Relaxed structures from a DFT study of Be on Ti's site in TiO2 (P42/mnm)

They can include metastable forms and reference structures, such as a clean host or a free molecule. Learned potentials proposed many of the starting structures, and made any amorphous part.

A periodic cell (BeO52Ti25), relaxed in HSE06:
78
Lattice="9.1927 0 -2.9531 0 4.5963 -8.8593 4.5963 9.1927 0" pbc="T T T"
O 8.339 5.509 -10.46
Ti 7.005 6.91 -10.339
O 10.096 8.251 -10.331
O 8.325 10.089 -10.317
Ti 11.559 11.548 -10.295
O 10.099 12.902 -10.319
Ti 9.239 4.629 -9.015
Ti 4.627 4.667 -8.87
O 6.006 6.001 -8.856
O 3.052 7.625 -8.855
O 7.809 7.77 -8.857
Ti 4.662 9.255 -8.879
O 5.995 10.616 -8.87
O 10.614 10.597 -8.866
O 12.376 12.422 -8.86
O 10.612 6.03 -8.847
Ti 9.24 9.147 -8.833
O 7.818 12.367 -8.839
O 5.497 3.726 -7.379
O 3.676 5.482 -7.365
O 8.287 5.502 -7.361
Ti 6.873 6.854 -7.352
O 5.469 8.288 -7.385
O 10.102 8.294 -7.363
O 8.307 10.049 -7.397
O 3.715 10.093 -7.378
O 12.894 10.111 -7.385
Ti 11.406 11.522 -7.386
Ti 6.886 11.563 -7.403
O 0.973 3.603 -7.156
Ti 11.403 6.819 -7.236
Ti 2.455 7.031 -7.175
Ti 9.082 4.591 -5.953
O 3.256 3.16 -5.893
O 7.773 3.199 -5.907
Ti 4.552 4.574 -5.871
O 5.995 6.007 -5.893
O 10.586 5.993 -5.865
O 7.767 7.796 -5.892
Ti 4.694 9.271 -5.911
Ti 9.125 9.262 -5.896
O 6.049 10.546 -5.884
O 10.539 10.646 -5.934
O 3.236 7.818 -5.842
O 12.714 10.049 -4.462
Ti 6.892 2.272 -4.414
Ti 2.226 2.38 -4.415
O 10.061 3.623 -4.389
O 0.912 3.73 -4.419
O 5.478 3.734 -4.394
O 3.68 5.468 -4.402
O 8.309 5.47 -4.415
Ti 6.87 6.967 -4.423
O 5.482 8.303 -4.407
O 10.115 8.314 -4.434
O 8.316 10.069 -4.407
Ti 11.54 6.967 -4.323
Be 8.677 0.203 -3.047
O 1.364 1.434 -3.034
O 7.771 3.206 -2.954
Ti 9.285 4.593 -3.017
O 7.835 7.75 -2.973
O 12.421 7.867 -2.956
Ti 4.492 9.247 -2.972
Ti 9.258 9.205 -2.974
O 5.981 1.425 -2.93
O 3.173 3.138 -2.908
Ti 4.677 4.657 -2.931
O 10.628 6.011 -2.942
O 5.968 6.059 -2.895
O 3.233 7.755 -2.933
Ti 2.317 2.246 -1.562
O 3.695 0.858 -1.477
O 5.484 3.715 -1.454
Ti 7.071 6.863 -1.467
O 5.676 8.57 -1.499
O 3.691 5.47 -1.442
O 1.126 0.461 -0.554

A periodic cell (BeO52Ti25, charge -2), relaxed in HSE06:
78
Lattice="9.1927 0 -2.9531 0 4.5963 -8.8593 4.5963 9.1927 0" pbc="T T T"
O 8.214 5.456 -10.404
Ti 6.887 6.935 -10.318
O 10.098 8.298 -10.339
O 8.319 10.071 -10.339
Ti 11.525 11.463 -10.349
O 10.074 12.888 -10.319
Ti 9.218 4.609 -9.023
Ti 4.623 4.581 -8.867
O 5.985 6.015 -8.852
O 10.579 6.022 -8.865
O 1.492 6.067 -8.86
O 3.226 7.824 -8.857
O 7.802 7.766 -8.87
Ti 9.2 9.228 -8.889
O 6.014 10.608 -8.855
O 10.598 10.595 -8.858
O 7.784 12.388 -8.853
O 12.375 12.391 -8.866
Ti 4.59 9.159 -8.801
O 5.495 3.713 -7.386
O 3.705 5.483 -7.367
O 8.29 5.488 -7.372
Ti 2.244 6.868 -7.428
Ti 6.934 6.851 -7.364
O 5.499 8.311 -7.378
O 10.096 8.298 -7.379
O 3.716 10.114 -7.382
O 8.313 10.063 -7.389
O 12.899 10.099 -7.388
Ti 6.845 11.52 -7.386
Ti 11.553 11.469 -7.396
O 0.966 3.627 -7.204
Ti 9.24 4.606 -5.974
O 3.24 3.166 -5.877
O 7.797 3.172 -5.903
Ti 4.579 4.596 -5.926
O 6.009 6 -5.906
O 10.596 5.998 -5.905
O 3.213 7.803 -5.884
O 7.791 7.784 -5.913
Ti 9.177 9.195 -5.93
O 6.041 10.558 -5.874
O 10.586 10.613 -5.918
Ti 4.658 9.181 -5.814
Ti 6.847 2.335 -4.454
Ti 2.343 6.964 -4.464
Ti 2.313 2.333 -4.418
O 0.904 3.697 -4.429
O 5.493 3.708 -4.423
O 10.092 3.703 -4.435
O 3.704 5.498 -4.434
O 8.311 5.482 -4.44
Ti 6.888 6.878 -4.398
Ti 11.466 6.885 -4.447
O 5.503 8.287 -4.418
O 10.084 8.294 -4.445
O 8.304 10.076 -4.417
O 12.811 10.054 -4.357
O 6.018 1.378 -2.952
O 3.21 3.207 -2.969
O 7.776 3.206 -2.953
Ti 9.164 4.596 -2.987
O 6.032 5.962 -2.974
O 10.607 5.986 -2.957
O 3.179 7.795 -2.953
O 7.835 7.759 -2.974
Ti 9.173 9.185 -2.96
Be 12.713 9.347 -2.953
O 1.388 1.419 -2.937
Ti 4.558 4.615 -2.932
O 12.294 7.844 -2.948
Ti 4.612 9.213 -2.772
O 5.558 8.224 -1.642
O 3.709 0.889 -1.488
O 5.487 3.711 -1.477
O 3.714 5.519 -1.477
Ti 6.848 6.941 -1.456
Ti 2.263 2.271 -1.432

A periodic cell (BeO52Ti25, charge -1, net moment 1 μB), relaxed in HSE06:
78
Lattice="9.1927 0 -2.9531 0 4.5963 -8.8593 4.5963 9.1927 0" pbc="T T T"
O 8.238 5.444 -10.465
Ti 11.513 11.498 -10.351
Ti 6.765 7.049 -10.336
O 10.104 8.311 -10.333
O 8.316 10.073 -10.341
O 10.068 12.888 -10.329
Ti 9.346 4.488 -8.865
Ti 4.6 4.581 -8.863
O 6.019 6 -8.883
O 10.568 6.015 -8.875
O 1.46 6.077 -8.855
O 3.216 7.824 -8.864
O 7.798 7.771 -8.882
Ti 9.187 9.245 -8.885
O 6.009 10.61 -8.862
O 10.6 10.611 -8.858
O 7.791 12.386 -8.864
O 12.381 12.434 -8.889
Ti 4.554 9.199 -8.778
O 5.496 3.719 -7.395
O 3.712 5.488 -7.379
O 8.304 5.487 -7.358
Ti 6.971 6.823 -7.393
Ti 2.253 6.855 -7.429
O 5.484 8.319 -7.393
O 10.092 8.298 -7.384
O 3.711 10.122 -7.376
O 8.319 10.065 -7.387
O 12.905 10.116 -7.407
Ti 11.559 11.446 -7.393
Ti 6.857 11.515 -7.392
O 0.986 3.621 -7.218
O 3.251 3.167 -5.878
O 7.793 3.185 -5.9
Ti 4.613 4.576 -5.944
Ti 9.198 4.626 -5.888
O 6.013 6.001 -5.915
O 10.588 6 -5.904
O 3.207 7.806 -5.885
O 7.797 7.788 -5.92
Ti 9.177 9.166 -5.939
O 6.048 10.554 -5.875
O 10.591 10.619 -5.928
Ti 4.678 9.174 -5.84
Ti 6.839 2.334 -4.456
Ti 11.447 6.88 -4.464
Ti 2.339 6.986 -4.469
Ti 2.382 2.278 -4.417
O 0.912 3.69 -4.425
O 5.493 3.717 -4.419
O 10.088 3.706 -4.432
O 3.695 5.501 -4.446
O 8.309 5.479 -4.432
Ti 6.868 6.885 -4.413
O 5.5 8.289 -4.421
O 10.086 8.3 -4.444
O 8.312 10.08 -4.421
O 12.814 10.063 -4.398
O 3.209 3.211 -2.966
Ti 4.503 4.665 -2.971
O 6.021 5.972 -2.981
O 10.605 5.993 -2.954
O 3.175 7.8 -2.964
O 7.826 7.766 -2.981
Be 12.803 9.304 -3.049
O 1.4 1.416 -2.946
O 6.007 1.391 -2.944
O 7.792 3.189 -2.942
Ti 9.19 4.585 -2.939
O 12.303 7.851 -2.949
Ti 9.176 9.166 -2.947
Ti 4.624 9.219 -2.804
O 5.54 8.236 -1.634
O 3.704 0.891 -1.485
O 5.471 3.736 -1.481
O 3.702 5.532 -1.482
Ti 6.825 6.948 -1.467
Ti 2.259 2.271 -1.435

A periodic cell (BeO52Ti25, charge +2), relaxed in DD-RSH-CAM:
78
Lattice="9.1927 0 -2.9531 0 4.5963 -8.8593 4.5963 9.1927 0" pbc="T T T"
O 8.366 5.6 -10.374
O 10.135 8.286 -10.357
O 8.404 10.032 -10.357
O 10.081 12.88 -10.353
Ti 6.898 6.897 -10.319
Ti 11.458 11.422 -10.26
Ti 4.585 4.593 -8.908
Ti 9.053 4.67 -8.903
O 1.382 6.049 -8.902
O 6.025 5.991 -8.879
O 10.628 5.97 -8.889
O 3.212 7.773 -8.899
O 7.8 7.798 -8.856
Ti 4.556 9.212 -8.925
O 6.053 10.545 -8.917
O 10.621 10.584 -8.854
O 7.747 12.372 -8.909
O 12.33 12.435 -8.856
Ti 9.286 9.009 -8.839
O 4.677 12.869 -8.727
Ti 2.333 6.86 -7.464
O 5.279 12.683 -7.489
O 5.453 3.699 -7.394
O 3.71 5.483 -7.425
O 8.304 5.509 -7.416
Ti 6.867 6.902 -7.352
O 5.5 8.288 -7.409
O 10.125 8.264 -7.384
O 3.719 10.05 -7.388
O 8.348 10.06 -7.407
O 12.873 10.134 -7.441
Ti 6.994 11.353 -7.427
Ti 11.394 11.579 -7.359
O 3.137 3.204 -5.966
Ti 4.649 9.148 -6.007
O 7.783 3.219 -5.933
Ti 4.576 4.622 -5.91
Ti 9.134 4.594 -5.912
O 5.993 6.018 -5.909
O 10.642 6.013 -5.927
O 3.218 7.768 -5.925
O 7.775 7.787 -5.903
Ti 9.179 9.204 -5.857
O 6.027 10.568 -5.935
O 10.633 10.592 -5.907
Ti 11.491 6.857 -4.558
Ti 2.206 2.391 -4.489
O 0.869 3.708 -4.484
O 5.482 3.709 -4.466
O 10.11 3.717 -4.489
Ti 2.335 6.848 -4.536
O 8.372 0.949 -4.407
Ti 6.927 2.275 -4.398
O 3.72 5.483 -4.446
O 8.345 5.486 -4.436
Ti 6.814 6.987 -4.384
O 5.454 8.341 -4.401
O 10.116 8.294 -4.424
O 8.338 10.059 -4.446
Ti 9.288 4.571 -3.051
Ti 4.405 9.384 -3.093
Be 9.093 0.851 -2.966
O 1.401 1.377 -2.964
O 6.021 1.413 -2.959
O 3.185 3.18 -3.001
O 7.821 3.195 -2.977
Ti 4.621 4.529 -2.985
O 10.669 6.047 -2.969
Ti 9.221 9.188 -2.978
O 6.005 6.031 -2.932
O 12.569 7.737 -2.86
O 3.257 7.816 -2.922
O 7.749 7.799 -2.926
O 3.714 0.888 -1.493
Ti 2.325 2.247 -1.537
O 5.491 3.703 -1.507
O 3.719 5.473 -1.505
Ti 7.135 6.642 -1.489

A periodic cell (BeO52Ti25, charge +1, net moment 1 μB), relaxed in DD-RSH-CAM:
78
Lattice="9.1927 0 -2.9531 0 4.5963 -8.8593 4.5963 9.1927 0" pbc="T T T"
O 8.36 5.562 -10.387
O 8.352 9.994 -10.35
Ti 11.471 11.495 -10.404
Ti 6.903 6.882 -10.339
O 10.122 8.279 -10.339
O 10.051 12.881 -10.349
Ti 4.585 4.58 -8.904
Ti 9.038 4.685 -8.875
O 6.007 5.988 -8.882
O 10.618 5.983 -8.885
O 1.368 6.168 -8.9
O 3.232 7.788 -8.895
O 7.785 7.776 -8.854
Ti 4.573 9.24 -8.93
O 6.05 10.555 -8.892
O 7.821 12.322 -8.888
O 12.359 12.411 -8.904
Ti 9.352 9.064 -8.842
O 10.585 10.569 -8.84
O 5.263 13.11 -8.714
O 5.539 12.823 -7.492
O 5.474 3.708 -7.395
O 3.689 5.468 -7.416
O 8.276 5.496 -7.423
Ti 2.35 6.888 -7.428
Ti 6.869 6.942 -7.391
O 5.49 8.293 -7.404
O 10.118 8.251 -7.376
O 8.352 10.021 -7.392
O 3.715 10.076 -7.406
O 12.87 10.128 -7.445
Ti 7.063 11.318 -7.375
Ti 11.388 11.555 -7.416
O 10.591 5.981 -5.964
Ti 4.587 9.133 -6.012
O 3.177 3.168 -5.936
O 7.771 3.186 -5.936
Ti 4.608 4.643 -5.91
Ti 9.166 4.629 -5.904
O 5.974 6.019 -5.907
O 3.209 7.784 -5.926
O 7.764 7.778 -5.906
O 6.016 10.583 -5.944
O 10.63 10.572 -5.917
Ti 9.189 9.156 -5.846
Ti 6.942 2.271 -4.452
Ti 2.191 2.373 -4.478
O 0.855 3.7 -4.498
O 5.492 3.708 -4.457
O 10.087 3.712 -4.508
O 8.386 0.914 -4.404
O 3.718 5.48 -4.449
O 8.301 5.463 -4.443
Ti 2.289 6.799 -4.447
Ti 11.529 6.92 -4.42
Ti 6.804 6.973 -4.38
O 5.445 8.34 -4.407
O 10.053 8.269 -4.428
O 8.316 10.053 -4.446
Ti 4.402 9.367 -3.097
Be 9.118 0.834 -2.958
O 1.394 1.375 -2.959
O 5.997 1.396 -2.966
O 3.182 3.189 -3.003
O 7.805 3.154 -2.977
Ti 4.613 4.521 -2.988
Ti 9.259 4.556 -3.043
O 10.562 5.928 -2.968
O 12.243 7.684 -2.971
Ti 9.195 9.23 -2.973
O 5.987 6.035 -2.924
O 3.224 7.804 -2.934
O 7.724 7.793 -2.915
O 3.687 0.886 -1.481
Ti 2.318 2.284 -1.512
O 5.494 3.707 -1.51
O 3.709 5.473 -1.504
Ti 7.126 6.648 -1.466

A periodic cell (BeO52Ti25), relaxed in DD-RSH-CAM:
78
Lattice="9.1927 0 -2.9531 0 4.5963 -8.8593 4.5963 9.1927 0" pbc="T T T"
O 8.332 5.496 -10.454
Ti 7.002 6.898 -10.352
O 10.092 8.26 -10.324
O 8.33 10.089 -10.318
Ti 11.547 11.542 -10.308
O 10.095 12.911 -10.316
Ti 9.232 4.62 -8.995
Ti 4.638 4.668 -8.862
O 6.006 6.006 -8.856
O 2.982 7.557 -8.851
O 7.808 7.766 -8.862
Ti 4.74 9.327 -8.865
O 6.022 10.633 -8.862
O 10.614 10.603 -8.865
O 12.368 12.416 -8.863
O 10.608 6.026 -8.841
Ti 9.239 9.146 -8.833
O 7.82 12.377 -8.842
O 5.491 3.732 -7.38
O 3.686 5.481 -7.354
O 8.285 5.499 -7.36
Ti 6.888 6.867 -7.367
O 5.473 8.301 -7.393
O 10.097 8.293 -7.367
O 3.728 10.1 -7.38
O 8.316 10.05 -7.39
O 12.892 10.109 -7.395
Ti 11.422 11.523 -7.402
Ti 6.918 11.592 -7.377
Ti 11.42 6.825 -7.242
Ti 2.44 7.011 -7.174
O 0.985 3.597 -7.121
O 3.258 3.164 -5.882
O 7.767 3.194 -5.911
Ti 4.566 4.584 -5.863
Ti 9.082 4.593 -5.932
O 6.005 6.02 -5.894
O 10.592 5.998 -5.869
O 7.763 7.793 -5.894
Ti 4.677 9.267 -5.905
Ti 9.14 9.26 -5.899
O 6.055 10.551 -5.883
O 10.542 10.652 -5.935
O 3.237 7.82 -5.847
O 12.692 10.049 -4.468
Ti 6.876 2.282 -4.425
Ti 2.202 2.369 -4.426
O 10.052 3.637 -4.4
O 0.902 3.727 -4.414
O 5.479 3.745 -4.394
O 3.693 5.48 -4.4
O 8.316 5.464 -4.416
Ti 6.856 6.971 -4.436
O 5.483 8.309 -4.407
O 10.11 8.315 -4.429
O 8.319 10.063 -4.41
Ti 11.531 6.96 -4.336
Be 8.652 0.193 -3.051
O 1.353 1.439 -3.024
O 7.777 3.193 -2.954
Ti 9.285 4.581 -3.015
O 7.843 7.749 -2.975
O 12.388 7.854 -2.953
Ti 9.257 9.208 -2.976
O 5.981 1.433 -2.93
O 3.173 3.143 -2.917
Ti 4.686 4.672 -2.915
O 10.628 6.005 -2.942
O 5.992 6.057 -2.899
O 3.217 7.766 -2.933
Ti 4.494 9.261 -2.949
Ti 2.346 2.253 -1.58
O 3.691 0.855 -1.481
O 5.489 3.731 -1.452
Ti 7.102 6.882 -1.483
O 5.65 8.507 -1.535
O 3.71 5.482 -1.437
O 1.062 0.357 -0.549

A periodic cell (BeO52Ti25, charge -2), relaxed in DD-RSH-CAM:
78
Lattice="9.1927 0 -2.9531 0 4.5963 -8.8593 4.5963 9.1927 0" pbc="T T T"
O 8.205 5.448 -10.404
Ti 6.886 6.929 -10.32
O 10.095 8.307 -10.337
O 8.322 10.066 -10.337
Ti 11.518 11.463 -10.348
O 10.068 12.892 -10.318
Ti 9.217 4.606 -9.021
Ti 4.617 4.582 -8.863
O 5.987 6.019 -8.851
O 10.582 6.027 -8.87
O 1.513 6.093 -8.858
O 3.235 7.834 -8.856
O 7.798 7.764 -8.871
Ti 9.199 9.226 -8.885
O 6.017 10.611 -8.854
O 10.6 10.596 -8.857
O 7.784 12.386 -8.852
O 12.367 12.382 -8.866
Ti 4.593 9.169 -8.806
O 5.491 3.715 -7.386
O 3.712 5.481 -7.363
O 8.293 5.487 -7.375
Ti 2.255 6.879 -7.427
Ti 6.933 6.852 -7.364
O 5.496 8.317 -7.377
O 10.093 8.301 -7.38
O 3.717 10.114 -7.384
O 8.315 10.061 -7.388
O 12.903 10.098 -7.385
Ti 6.844 11.525 -7.382
Ti 11.553 11.468 -7.392
O 0.97 3.62 -7.183
Ti 9.234 4.608 -5.971
O 3.238 3.163 -5.872
O 7.795 3.17 -5.904
Ti 4.582 4.589 -5.923
O 6.01 6 -5.909
O 10.597 5.999 -5.908
O 3.211 7.802 -5.877
O 7.791 7.784 -5.916
Ti 9.178 9.195 -5.93
O 6.044 10.56 -5.868
O 10.587 10.613 -5.917
Ti 4.655 9.183 -5.818
Ti 6.854 2.33 -4.454
Ti 2.334 6.958 -4.461
Ti 2.307 2.331 -4.413
O 0.901 3.701 -4.425
O 5.494 3.706 -4.425
O 10.09 3.711 -4.436
O 3.709 5.495 -4.433
O 8.311 5.479 -4.439
Ti 6.888 6.879 -4.41
Ti 11.464 6.885 -4.449
O 5.501 8.289 -4.423
O 10.078 8.297 -4.447
O 12.803 10.043 -4.359
O 8.307 10.073 -4.416
O 6.02 1.378 -2.955
O 3.212 3.206 -2.969
O 7.774 3.201 -2.954
Ti 9.166 4.593 -2.985
O 6.037 5.965 -2.98
O 10.606 5.987 -2.959
O 3.175 7.789 -2.954
O 7.831 7.754 -2.977
O 12.274 7.844 -2.951
Ti 9.168 9.179 -2.959
Be 12.699 9.343 -2.953
O 1.395 1.425 -2.929
Ti 4.568 4.611 -2.936
Ti 4.617 9.208 -2.775
O 5.564 8.217 -1.662
O 3.716 0.887 -1.489
O 5.488 3.714 -1.477
O 3.717 5.517 -1.484
Ti 6.845 6.942 -1.457
Ti 2.271 2.281 -1.43

A periodic cell (BeO52Ti25, charge -1, net moment 1 μB), relaxed in DD-RSH-CAM:
78
Lattice="9.1927 0 -2.9531 0 4.5963 -8.8593 4.5963 9.1927 0" pbc="T T T"
O 8.232 5.426 -10.473
Ti 6.751 7.059 -10.335
O 10.094 8.312 -10.334
O 8.318 10.066 -10.341
Ti 11.502 11.492 -10.347
O 10.071 12.896 -10.329
Ti 9.354 4.482 -8.853
Ti 4.591 4.582 -8.862
O 6.02 6.005 -8.883
O 10.575 6.019 -8.882
O 1.48 6.097 -8.851
O 3.226 7.835 -8.861
O 7.795 7.767 -8.883
Ti 9.186 9.242 -8.883
O 6.012 10.614 -8.862
O 10.603 10.613 -8.858
O 7.792 12.384 -8.864
O 12.377 12.426 -8.89
Ti 4.557 9.209 -8.778
O 5.495 3.724 -7.397
O 3.717 5.485 -7.375
O 8.305 5.486 -7.362
Ti 6.97 6.823 -7.393
Ti 2.269 6.867 -7.43
O 5.482 8.327 -7.388
O 10.089 8.301 -7.387
O 3.713 10.127 -7.377
O 8.32 10.062 -7.387
O 12.908 10.112 -7.399
Ti 11.559 11.448 -7.391
Ti 6.858 11.518 -7.39
O 0.994 3.615 -7.193
O 3.254 3.158 -5.874
O 7.793 3.182 -5.903
Ti 4.615 4.569 -5.94
Ti 9.194 4.628 -5.884
O 6.015 6.004 -5.917
O 10.589 6.002 -5.906
O 3.204 7.804 -5.882
O 7.795 7.786 -5.922
Ti 9.179 9.166 -5.939
O 6.056 10.553 -5.869
O 10.592 10.62 -5.928
Ti 4.673 9.18 -5.845
Ti 6.844 2.332 -4.459
Ti 11.446 6.877 -4.463
Ti 2.332 6.981 -4.467
Ti 2.38 2.271 -4.413
O 0.912 3.693 -4.419
O 5.494 3.718 -4.424
O 10.087 3.712 -4.432
O 3.7 5.5 -4.445
O 8.308 5.478 -4.436
Ti 6.869 6.889 -4.42
O 5.497 8.292 -4.425
O 10.08 8.305 -4.445
O 8.314 10.075 -4.42
O 12.806 10.053 -4.398
Be 12.78 9.29 -3.061
O 3.211 3.21 -2.967
Ti 4.512 4.662 -2.977
O 6.025 5.977 -2.985
O 10.603 5.993 -2.955
O 3.168 7.791 -2.964
O 7.823 7.762 -2.982
O 12.283 7.847 -2.953
O 1.407 1.422 -2.935
O 6.009 1.399 -2.947
O 7.785 3.184 -2.942
Ti 9.188 4.585 -2.942
Ti 9.172 9.162 -2.946
Ti 4.63 9.212 -2.809
O 5.544 8.231 -1.649
O 3.712 0.889 -1.487
O 5.469 3.745 -1.481
O 3.704 5.528 -1.487
Ti 6.823 6.951 -1.466
Ti 2.268 2.283 -1.428
